Relaxed structures: Ga3AlAs2Sb2

A uniaxial stress strained Ga3AlAs2Sb2 along [1-100]. Positive strain is tensile. Indices refer to the conventional cell of the ordered crystal (R3m). The atoms and the rest of the lattice relaxed, so that the only stress is the imposed one.

Ga3AlAs2Sb2 (R3m), relaxed in PBEsol (our DFT code):
{"group": "R3m", "cell": {"a": 4.179, "c": 40.851}, "sites": [["Al", "3a", 0, 0, 0.0052], ["As", "3a", 0, 0, 0.0653], ["As", "3a", 0, 0, 0.8104], ["Ga", "3a", 0, 0, 0.2499], ["Ga", "3a", 0, 0, 0.4949], ["Ga", "3a", 0, 0, 0.7502], ["Sb", "3a", 0, 0, 0.3142], ["Sb", "3a", 0, 0, 0.5598]]}

Ga3AlAs2Sb2 (R3m), relaxed in GAM (VASP):
{"group": "R3m", "cell": {"a": 4.3, "c": 42.031}, "sites": [["Al", "3a", 0, 0, 0.9952], ["As", "3a", 0, 0, 0.1901], ["As", "3a", 0, 0, 0.9359], ["Ga", "3a", 0, 0, 0.2503], ["Ga", "3a", 0, 0, 0.5045], ["Ga", "3a", 0, 0, 0.7496], ["Sb", "3a", 0, 0, 0.4395], ["Sb", "3a", 0, 0, 0.6849]]}

Ga3AlAs2Sb2 (R3m), relaxed in LDA (CP2K):
{"group": "R3m", "cell": {"a": 4.147, "c": 40.507}, "sites": [["Al", "3a", 0, 0, 0.9951], ["As", "3a", 0, 0, 0.1895], ["As", "3a", 0, 0, 0.9349], ["Ga", "3a", 0, 0, 0.2498], ["Ga", "3a", 0, 0, 0.5048], ["Ga", "3a", 0, 0, 0.7501], ["Sb", "3a", 0, 0, 0.44], ["Sb", "3a", 0, 0, 0.6857]]}

Ga3AlAs2Sb2 (R3m), -2% uniaxial strain along [1-100], relaxed in PBEsol (our DFT code):
{"group": "Cm", "cell": {"a": 7.093, "b": 4.21, "c": 13.885, "beta": 100.27}, "sites": [["Al", "2a", 0.0041, 0, 0.0158], ["As", "2a", 0.0667, 0, 0.1955], ["As", "2a", 0.3111, 0.5, 0.431], ["Ga", "2a", 0.2473, 0, 0.7501], ["Ga", "2a", 0.2502, 0.5, 0.251], ["Ga", "2a", 0.4942, 0, 0.4852], ["Sb", "2a", 0.0602, 0.5, 0.6791], ["Sb", "2a", 0.3162, 0, 0.9422]]}

Ga3AlAs2Sb2 (R3m), -2% uniaxial strain along [1-100], relaxed in GAM (VASP):
{"group": "Cm", "cell": {"a": 7.299, "b": 4.326, "c": 14.275, "beta": 100.22}, "sites": [["Al", "2a", 0.0034, 0, 0.0148], ["As", "2a", 0.0647, 0, 0.1923], ["As", "2a", 0.3109, 0.5, 0.4295], ["Ga", "2a", 0.2489, 0, 0.7515], ["Ga", "2a", 0.2493, 0.5, 0.2494], ["Ga", "2a", 0.4956, 0, 0.4865], ["Sb", "2a", 0.0613, 0.5, 0.6811], ["Sb", "2a", 0.3159, 0, 0.9449]]}

Ga3AlAs2Sb2 (R3m), -2% uniaxial strain along [1-100], relaxed in r2SCAN (our DFT code):
{"group": "Cm", "cell": {"a": 7.109, "b": 4.215, "c": 13.922, "beta": 100.25}, "sites": [["Al", "2a", 0.0037, 0, 0.0152], ["As", "2a", 0.0659, 0, 0.1947], ["As", "2a", 0.3107, 0.5, 0.4304], ["Ga", "2a", 0.2487, 0, 0.7502], ["Ga", "2a", 0.2499, 0.5, 0.2508], ["Ga", "2a", 0.4946, 0, 0.4863], ["Sb", "2a", 0.061, 0.5, 0.6798], ["Sb", "2a", 0.3155, 0, 0.9425]]}

Ga3AlAs2Sb2 (R3m), -2% uniaxial strain along [1-100], relaxed in LDA (CP2K):
{"group": "Cm", "cell": {"a": 7.039, "b": 4.177, "c": 13.767, "beta": 100.28}, "sites": [["Al", "2a", 0.0039, 0, 0.0151], ["As", "2a", 0.0665, 0, 0.195], ["As", "2a", 0.3111, 0.5, 0.4311], ["Ga", "2a", 0.2475, 0, 0.7502], ["Ga", "2a", 0.2501, 0.5, 0.2509], ["Ga", "2a", 0.4943, 0, 0.4857], ["Sb", "2a", 0.0605, 0.5, 0.6795], ["Sb", "2a", 0.3161, 0, 0.9426]]}

Ga3AlAs2Sb2 (R3m), -1% uniaxial strain along [1-100], relaxed in PBEsol (our DFT code):
{"group": "Cm", "cell": {"a": 7.165, "b": 4.196, "c": 13.856, "beta": 100.16}, "sites": [["Al", "2a", 0.4954, 0.5, 0.9844], ["As", "2a", 0.1893, 0, 0.5688], ["As", "2a", 0.4339, 0.5, 0.8043], ["Ga", "2a", 0.0055, 0.5, 0.515], ["Ga", "2a", 0.2497, 0, 0.7492], ["Ga", "2a", 0.2518, 0.5, 0.2501], ["Sb", "2a", 0.1845, 0.5, 0.0575], ["Sb", "2a", 0.44, 0, 0.3207]]}

Ga3AlAs2Sb2 (R3m), -1% uniaxial strain along [1-100], relaxed in GAM (VASP):
{"group": "Cm", "cell": {"a": 7.374, "b": 4.313, "c": 14.251, "beta": 100.13}, "sites": [["Al", "2a", 0.0043, 0, 0.0145], ["As", "2a", 0.0644, 0, 0.1923], ["As", "2a", 0.3103, 0.5, 0.4296], ["Ga", "2a", 0.2493, 0, 0.7513], ["Ga", "2a", 0.2495, 0.5, 0.2492], ["Ga", "2a", 0.4955, 0, 0.4865], ["Sb", "2a", 0.0607, 0.5, 0.6814], ["Sb", "2a", 0.3159, 0, 0.9451]]}

Ga3AlAs2Sb2 (R3m), -1% uniaxial strain along [1-100], relaxed in r2SCAN (our DFT code):
{"group": "Cm", "cell": {"a": 7.181, "b": 4.201, "c": 13.896, "beta": 100.13}, "sites": [["Al", "2a", 0.0043, 0, 0.015], ["As", "2a", 0.0654, 0, 0.1948], ["As", "2a", 0.3105, 0.5, 0.4305], ["Ga", "2a", 0.2492, 0, 0.75], ["Ga", "2a", 0.2501, 0.5, 0.2507], ["Ga", "2a", 0.4951, 0, 0.4862], ["Sb", "2a", 0.0605, 0.5, 0.6801], ["Sb", "2a", 0.3149, 0, 0.9428]]}

Ga3AlAs2Sb2 (R3m), -1% uniaxial strain along [1-100], relaxed in LDA (CP2K):
{"group": "Cm", "cell": {"a": 7.111, "b": 4.164, "c": 13.738, "beta": 100.16}, "sites": [["Al", "2a", 0.0044, 0, 0.0149], ["As", "2a", 0.066, 0, 0.1951], ["As", "2a", 0.3108, 0.5, 0.4312], ["Ga", "2a", 0.2482, 0, 0.7499], ["Ga", "2a", 0.2503, 0.5, 0.2507], ["Ga", "2a", 0.4947, 0, 0.4856], ["Sb", "2a", 0.0601, 0.5, 0.6798], ["Sb", "2a", 0.3156, 0, 0.9428]]}

Ga3AlAs2Sb2 (R3m), +1% uniaxial strain along [1-100], relaxed in PBEsol (our DFT code):
{"group": "Cm", "cell": {"a": 7.31, "b": 4.161, "c": 13.803, "beta": 99.94}, "sites": [["Al", "2a", 0.0057, 0, 0.0153], ["As", "2a", 0.0644, 0, 0.1959], ["As", "2a", 0.3101, 0.5, 0.4314], ["Ga", "2a", 0.2501, 0.5, 0.2505], ["Ga", "2a", 0.2516, 0, 0.7496], ["Ga", "2a", 0.4952, 0, 0.4847], ["Sb", "2a", 0.0598, 0.5, 0.6797], ["Sb", "2a", 0.3131, 0, 0.9429]]}

Ga3AlAs2Sb2 (R3m), +1% uniaxial strain along [1-100], relaxed in GAM (VASP):
{"group": "Cm", "cell": {"a": 7.523, "b": 4.288, "c": 14.207, "beta": 99.98}, "sites": [["Al", "2a", 0.006, 0, 0.0142], ["As", "2a", 0.0639, 0, 0.1924], ["As", "2a", 0.3093, 0.5, 0.4298], ["Ga", "2a", 0.2498, 0.5, 0.2489], ["Ga", "2a", 0.2509, 0, 0.7511], ["Ga", "2a", 0.495, 0, 0.4863], ["Sb", "2a", 0.0599, 0.5, 0.6818], ["Sb", "2a", 0.3152, 0, 0.9455]]}

Ga3AlAs2Sb2 (R3m), +1% uniaxial strain along [1-100], relaxed in r2SCAN (our DFT code):
{"group": "Cm", "cell": {"a": 7.326, "b": 4.176, "c": 13.844, "beta": 99.96}, "sites": [["Al", "2a", 0.0055, 0, 0.0145], ["As", "2a", 0.0645, 0, 0.1949], ["As", "2a", 0.3099, 0.5, 0.4308], ["Ga", "2a", 0.2502, 0.5, 0.2503], ["Ga", "2a", 0.2507, 0, 0.7497], ["Ga", "2a", 0.4955, 0, 0.486], ["Sb", "2a", 0.0599, 0.5, 0.6806], ["Sb", "2a", 0.3138, 0, 0.9433]]}

Ga3AlAs2Sb2 (R3m), +1% uniaxial strain along [1-100], relaxed in LDA (CP2K):
{"group": "Cm", "cell": {"a": 7.254, "b": 4.129, "c": 13.688, "beta": 99.95}, "sites": [["Al", "2a", 0.0055, 0, 0.0146], ["As", "2a", 0.0642, 0, 0.1954], ["As", "2a", 0.31, 0.5, 0.4315], ["Ga", "2a", 0.25, 0.5, 0.2504], ["Ga", "2a", 0.2518, 0, 0.7496], ["Ga", "2a", 0.4953, 0, 0.4852], ["Sb", "2a", 0.06, 0.5, 0.6801], ["Sb", "2a", 0.3132, 0, 0.9432]]}

Ga3AlAs2Sb2 (R3m), +2% uniaxial strain along [1-100], relaxed in PBEsol (our DFT code):
{"group": "Cm", "cell": {"a": 7.383, "b": 4.149, "c": 13.774, "beta": 99.86}, "sites": [["Al", "2a", 0.0063, 0, 0.015], ["As", "2a", 0.0639, 0, 0.196], ["As", "2a", 0.3097, 0.5, 0.4315], ["Ga", "2a", 0.25, 0.5, 0.2502], ["Ga", "2a", 0.2524, 0, 0.7494], ["Ga", "2a", 0.4954, 0, 0.4846], ["Sb", "2a", 0.0597, 0.5, 0.68], ["Sb", "2a", 0.3127, 0, 0.9432]]}

Ga3AlAs2Sb2 (R3m), +2% uniaxial strain along [1-100], relaxed in GAM (VASP):
{"group": "Cm", "cell": {"a": 7.597, "b": 4.278, "c": 14.185, "beta": 99.94}, "sites": [["Al", "2a", 0.0064, 0, 0.0141], ["As", "2a", 0.0638, 0, 0.1925], ["As", "2a", 0.3091, 0.5, 0.43], ["Ga", "2a", 0.2498, 0.5, 0.2488], ["Ga", "2a", 0.2517, 0, 0.7509], ["Ga", "2a", 0.4949, 0, 0.486], ["Sb", "2a", 0.0598, 0.5, 0.6819], ["Sb", "2a", 0.3146, 0, 0.9457]]}

Ga3AlAs2Sb2 (R3m), +2% uniaxial strain along [1-100], relaxed in r2SCAN (our DFT code):
{"group": "Cm", "cell": {"a": 7.399, "b": 4.165, "c": 13.817, "beta": 99.9}, "sites": [["Al", "2a", 0.006, 0, 0.0143], ["As", "2a", 0.0641, 0, 0.195], ["As", "2a", 0.3096, 0.5, 0.4309], ["Ga", "2a", 0.2501, 0.5, 0.2502], ["Ga", "2a", 0.2514, 0, 0.7495], ["Ga", "2a", 0.4955, 0, 0.4858], ["Sb", "2a", 0.0597, 0.5, 0.6808], ["Sb", "2a", 0.3135, 0, 0.9435]]}

Ga3AlAs2Sb2 (R3m), +2% uniaxial strain along [1-100], relaxed in LDA (CP2K):
{"group": "Cm", "cell": {"a": 7.326, "b": 4.118, "c": 13.659, "beta": 99.88}, "sites": [["Al", "2a", 0.006, 0, 0.0144], ["As", "2a", 0.0637, 0, 0.1955], ["As", "2a", 0.3097, 0.5, 0.4317], ["Ga", "2a", 0.25, 0.5, 0.2501], ["Ga", "2a", 0.2525, 0, 0.7494], ["Ga", "2a", 0.4955, 0, 0.485], ["Sb", "2a", 0.0599, 0.5, 0.6803], ["Sb", "2a", 0.3128, 0, 0.9435]]}

Ga3AlAs2Sb2 (R3m), +2% uniaxial strain along [1-100], other dimensions held, relaxed in PBEsol (our DFT code):
{"group": "Cm", "cell": {"a": 7.383, "b": 4.179, "c": 13.838, "beta": 100.24}, "sites": [["Al", "2a", 0.494, 0.5, 0.985], ["As", "2a", 0.1899, 0, 0.5685], ["As", "2a", 0.4361, 0.5, 0.8042], ["Ga", "2a", 0.0044, 0.5, 0.5154], ["Ga", "2a", 0.2478, 0.5, 0.2506], ["Ga", "2a", 0.2501, 0, 0.7497], ["Sb", "2a", 0.1874, 0.5, 0.0567], ["Sb", "2a", 0.4403, 0, 0.3199]]}

Ga3AlAs2Sb2 (R3m), +2% uniaxial strain along [1-100], other dimensions held, relaxed in GAM (VASP):
{"group": "Cm", "cell": {"a": 7.597, "b": 4.3, "c": 14.238, "beta": 100.24}, "sites": [["Al", "2a", 0.4937, 0.5, 0.986], ["As", "2a", 0.1905, 0, 0.5701], ["As", "2a", 0.4361, 0.5, 0.8077], ["Ga", "2a", 0.0047, 0.5, 0.5138], ["Ga", "2a", 0.2489, 0.5, 0.249], ["Ga", "2a", 0.2501, 0, 0.7512], ["Sb", "2a", 0.1853, 0.5, 0.0542], ["Sb", "2a", 0.4407, 0, 0.3179]]}

Ga3AlAs2Sb2 (R3m), +2% uniaxial strain along [1-100], other dimensions held, relaxed in r2SCAN (our DFT code):
{"group": "Cm", "cell": {"a": 7.399, "b": 4.188, "c": 13.878, "beta": 100.24}, "sites": [["Al", "2a", 0.0057, 0, 0.0142], ["As", "2a", 0.0641, 0, 0.1949], ["As", "2a", 0.3099, 0.5, 0.4308], ["Ga", "2a", 0.2501, 0.5, 0.2502], ["Ga", "2a", 0.2514, 0, 0.7496], ["Ga", "2a", 0.4958, 0, 0.4859], ["Sb", "2a", 0.0598, 0.5, 0.6809], ["Sb", "2a", 0.3133, 0, 0.9436]]}

Ga3AlAs2Sb2 (R3m), +2% uniaxial strain along [1-100], other dimensions held, relaxed in LDA (CP2K):
{"group": "Cm", "cell": {"a": 7.326, "b": 4.147, "c": 13.72, "beta": 100.25}, "sites": [["Al", "2a", 0.0057, 0, 0.0143], ["As", "2a", 0.0637, 0, 0.1954], ["As", "2a", 0.31, 0.5, 0.4316], ["Ga", "2a", 0.2498, 0.5, 0.2502], ["Ga", "2a", 0.2524, 0, 0.7494], ["Ga", "2a", 0.4957, 0, 0.4851], ["Sb", "2a", 0.06, 0.5, 0.6805], ["Sb", "2a", 0.3128, 0, 0.9435]]}
